TbFeGe (P-6m2)

The starting structure is that of CaAlSi (P3m1), with Ca replaced by Tb, Al replaced by Fe, and Si replaced by Ge.

Method
VASP relaxed the atoms and the lattice in PBE, with PBE PAW potentials (Fe_pv, Ge_d, Tb_3), a 520 eV cutoff, Gaussian smearing of 0.1 eV and 7×7×2 k-points along the computed cell's own vectors. The spins are collinear and spin–orbit coupling is left out, so no moment has an orbital part. An atom's moment is the part within a sphere round it, so the atoms' moments needn't add up to the cell's. In a test, such moments on V to Ni lay typically 0.2 to 0.4 μB from measured ordered moments. In a test, a search of spin orders like the one below ended with antiparallel spins for three in four known antiferromagnets, and with parallel ones for seven in eight ferromagnets.

Computing times, on virtual CPUs of a shared server
Method | k-points | Work | Runs | Total CPU time
PBE (VASP) | 7×7×2 | 1 cell of 15 atoms, relaxed | 10 | 5.7 h
A total includes any relaxation, mostly from another method's geometry, and further runs for band edges, spin states, other properties or references, whose cells and meshes can differ.

The 4f electrons of Tb are frozen in the core, as in Tb³⁺, so no computed moment includes theirs. By Hund's rules the free ion has 9 μB, from spin and orbit together, and a crystal's field can lower that. The PBE formation energy is against the pure elements, each relaxed by the same method, and has no fitted corrections. In a test on known compounds, such values lay typically 0.05 eV per atom from measured enthalpies, and over 0.18 in one case of ten. It doesn't show whether the crystal is stable against other compounds.

Structure
The crystal is hexagonal (P-6m2). Its 15-atom cell in POSCAR format:
TbFeGe
1.0
4.2074 0 0
-2.1037 3.6437 0
0 0 18.7566
Fe Ge Tb
5 5 5
Direct
0.3333 0.6667 0.8995
0.3333 0.6667 0.7013
0.6667 0.3333 0.5016
0.6667 0.3333 0.3004
0.6667 0.3333 0.0992
0.6667 0.3333 0.6961
0.3333 0.6667 0.504
0.3333 0.6667 0.0968
0.6667 0.3333 0.9047
0.3333 0.6667 0.3004
0 0 0.0004
0 0 0.6004
0 0 0.401
0 0 0.1998
0 0 0.8004

Spin moments in μB, without the 4f electrons of Tb, in the same order of atoms:
PBE: −2.12 −2.12 2.06 1.80 2.06 0.02 −0.03 −0.03 0.02 −0.02 −0.02 −0.02 −0.13 −0.13 0.11

Results
Property | Method and value
Net spin moment of the 15-atom cell, without the 4f electrons of Tb | PBE gives 1.37 μB
Formation energy | PBE gives −0.416 eV/atom
Volume | PBE gives 19.17 Å³ per atom

In PBE the state given has antiparallel spins that don't cancel, and no gap or one of under 0.1 eV. Its spins started with sizes of 3 μB on Fe. The crystal was first relaxed from a start with parallel spins, and two other patterns of signs were then tried at that geometry. The lower lay 42 meV per atom of Fe below the first state, so it was relaxed in its turn and is the one given. The first had parallel spins, with a net moment of 9.75 μB for this cell. An order that wasn't tried may lie lower. The relaxation kept the symmetry of the atoms and their starting spins. Any distortions of under 0.02 Å were then averaged out. The crystal started in the space group P3m1 and ended in P-6m2. That change may belong to this one state at 0 K, and need not be seen in a sample.